Hexagonal TaWCo6 from first principles

The starting structure is that of WCo3 (P6_3/mmc), with 1/2 of the W replaced by Ta in one ordered arrangement.

How was it computed?
PBEsol: plane-wave DFT (Quantum ESPRESSO), gave the structure
MACE-MPA-0: machine-learned potential, relaxed for itself

Computing times, on virtual CPUs of a shared server
Method | k-points | One run
PBEsol (Quantum ESPRESSO) | 8×8×9 | 80 s on 8 CPUs
MACE-MPA-0 | n/a | under 1 s on 1 CPU
One run is the wall time to compute the 8-atom cell from scratch, at fixed geometry with those k-points, plus any analysis of its bands, orbitals and charges, which differs between methods.

The properties listed below are for a state with no moment on Co. The density of states is a broadened average over interpolated bands, and can be 20% or more from the value at the Fermi level itself.

Where are the atoms?
data_TaWCo6
_symmetry_space_group_name_H-M 'P-6m2'
_symmetry_Int_Tables_number 187
_cell_length_a 5.064
_cell_length_b 5.064
_cell_length_c 4.065
_cell_angle_alpha 90
_cell_angle_beta 90
_cell_angle_gamma 120
loop_
_atom_site_label
_atom_site_fract_x
_atom_site_fract_y
_atom_site_fract_z
Co1 0.5087 0.0174 0
Co2 0.3443 0.1721 0.5
Ta1 0.3333 0.6667 0.5
W1 0 0 0

What is known of its stability?
At 0 K, MACE-MPA-0 finds no imaginary vibration in a supercell of 64 atoms.

What does the calculation predict?
Formation energy (eV/atom): PBEsol gives −0.179, MACE-MPA-0 gives −0.144
Volume per atom (Å³): PBEsol gives 11.29, MACE-MPA-0 gives 11.92
Bulk modulus (GPa): MACE-MPA-0 gives 244
Density of states at E_F (states/eV per atom): PBEsol gives 0.93

It has no band gap in PBEsol, and the states at the Fermi level are mainly Co d.